Crystal record: PbBeS2 (I4/mcm)

PbBeS2 was derived from PbZnTe2 (I4/mcm; itself made from InTe by substitution) by replacing Te by S, then replacing Zn by Hg, then replacing Hg by Be.

Method
We optimised the atoms and lattice with plane-wave r2SCAN in our DFT code, keeping the symmetry. For comparison we relaxed it with PBE (our DFT code), the machine-learned potential PET-OMat-S and r2SCAN+rVV10 (our DFT code).

Computing times, on virtual CPUs of a shared Intel Xeon (Granite Rapids) server
Method | k-points | One run
r2SCAN (our DFT code) | 5×5×5 | 40 s on 1 CPU
r2SCAN (GPAW) | 5×5×5 | not given
PBE (our DFT code) | 5×5×5 | 16 s on 1 CPU
r2SCAN+rVV10 (our DFT code) | 5×5×5 | 15 s on 1 CPU
PET-OMat-S | n/a | under 1 s on 1 CPU
One run is the wall time to compute the 8-atom cell from scratch, at fixed geometry with those k-points, plus any analysis of its bands, orbitals and charges, which differs between methods.

A machine-learned potential finds that this structure, once disturbed, distorts and gains at least 114 meV per atom. The formation energy's elemental references include the S8 molecule.

Properties
Method | Formation energy (eV/atom) | Volume per atom (Å³) | Highest TO phonon at Γ (cm⁻¹)
r2SCAN | −0.706 | 19.32 | n/a
PBE | −0.558 | 19.59 | 472
PET-OMat-S | −0.571 | 19.57 | 477
r2SCAN+rVV10 | −0.768 | 19.05 | 491

It has no band gap in r2SCAN.

Stability
At 0 K, PBE finds it unstable, with imaginary vibration at the zone centre (down to 55i cm⁻¹).

Structure
The crystal is tetragonal, I4/mcm (No. 140), with a = 7.135 Å, c = 6.074 Å. Its sites are Be 4b (0, 1/2, 1/4); S 8h (0.345, 0.155, 0); Pb 4a (0, 0, 1/4). Be has 4 S at 2.18 Å.